Crystal record: SnZn3O4 (Cm)

SnZn3O4 was built from MgZn3O4 (Cm; itself made from ZnO by substitution) by replacing Mg by Sn.

The DFT code relaxed the cell in PBEsol, with the DFT code's soft PAW datasets, plane waves to 420 eV, Gaussian smearing of 0.1 eV. That geometry also served for the hybrid r2SCANh. A copy was also relaxed with the machine-learned potential SevenNet-l3i5.

Computing times, on virtual CPUs of a shared Intel Xeon (Granite Rapids) server
Method | k-points | One run
PBEsol | 12×12×8 | 97 s on 2 CPUs
r2SCANh | 7×7×4 | 5.6 min on 4 CPUs
SevenNet-l3i5 | n/a | under 1 s on 1 CPU
One run is the wall time to compute the 8-atom cell from scratch, at fixed geometry with those k-points, plus any analysis of its bands, orbitals and charges, which differs between methods.

The crystal is monoclinic (Cm). Its primitive cell in POSCAR format:
SnZn3O4
1.0
1.6723 -2.9408 -5.763
-1.6723 -2.9408 -5.763
0 5.4952 0.2068
O Sn Zn
4 1 3
Direct
0.9083 0.9083 0.2211
0.171 0.171 0.826
0.4456 0.4456 0.7823
0.7402 0.7402 0.4107
0.5168 0.5168 0.2199
0.7323 0.7323 0.0491
0.9865 0.9865 0.649
0.26 0.26 0.6025

Zn has 4 O at 1.93 to 2.10 Å; Sn has 4 O at 2.12 to 2.55 Å.

Property | Method and value
Band gap (eV) | PBEsol gives 0.75, r2SCANh gives 1.59
Formation energy (eV/atom) | PBEsol gives −1.279, SevenNet-l3i5 gives −1.241
Volume per atom (Å³) | PBEsol gives 12.99, SevenNet-l3i5 gives 13.88
Bulk modulus (GPa) | SevenNet-l3i5 gives 88
Harmonic-mean electron mass (m_e) | PBEsol gives 0.616

In PBEsol the gap is indirect; the valence edge is mainly O p and Sn s.

At 0 K, SevenNet-l3i5 finds it unstable, with imaginary vibration in a supercell of 64 atoms (down to 68i cm⁻¹).